Computed properties of Lu2NiIrAl4 (C2/m)

This crystal was built from LuNiAl2 (Cmcm) by making a 2 + 2 superlattice of Ni and Ir (001) planes.

Method
We optimised the atoms and lattice with plane-wave r2SCAN in VASP, keeping the symmetry. For comparison we relaxed it with PBEsol (VASP) and the machine-learned potential MACE-MPA-0.

Computing times, on virtual CPUs of a shared Intel Xeon server
Method | k-points | One run
r2SCAN (VASP) | 8×8×2 | not given
r2SCAN (GPAW) | 8×8×2 | 16 min on 8 CPUs
PBEsol (VASP) | 8×8×2 | not given
MACE-MPA-0 | n/a | under 1 s on 1 CPU
One run is the wall time to compute the 16-atom cell from scratch, at fixed geometry with those k-points, plus any analysis of its bands, orbitals and charges, which differs between methods.

The properties listed below are for a state with no moment on Ni. The density of states is a broadened average over interpolated bands, and can be 20% or more from the value at the Fermi level itself.

Properties
Formation energy (eV/atom): r2SCAN gives −0.813, PBEsol gives −0.740, MACE-MPA-0 gives −0.763
Volume per atom (Å³): r2SCAN gives 17.51, PBEsol gives 17.26, MACE-MPA-0 gives 17.60
Bulk modulus (GPa): MACE-MPA-0 gives 105
Density of states within 0.4 eV of E_F (states/eV per atom): r2SCAN gives 0.45, PBEsol gives 0.49

It has no band gap in r2SCAN.

Stability
At 0 K, MACE-MPA-0 finds no imaginary vibration in a supercell of 64 atoms.

Structure
The crystal is monoclinic (C2/m). Its primitive cell in POSCAR format:
Lu2NiIrAl4
1.0
1.5409 -3.7667 0
-5.3467 0.0113 0.0019
0.005 0.0021 -13.9241
Al Ir Ni Lu
8 2 2 4
Direct
0.3457 0.6914 0.9811
0.3498 0.6997 0.4655
0.6543 0.3086 0.5189
0.6502 0.3003 0.0345
0.6527 0.3055 0.7224
0.6525 0.3051 0.2241
0.3473 0.6945 0.7776
0.3475 0.6949 0.2759
0.7836 0.5672 0.88
0.2164 0.4328 0.62
0.7868 0.5736 0.3699
0.2132 0.4264 0.1301
0.0665 0.1329 0.8775
0.064 0.128 0.3725
0.9335 0.8671 0.6225
0.936 0.872 0.1275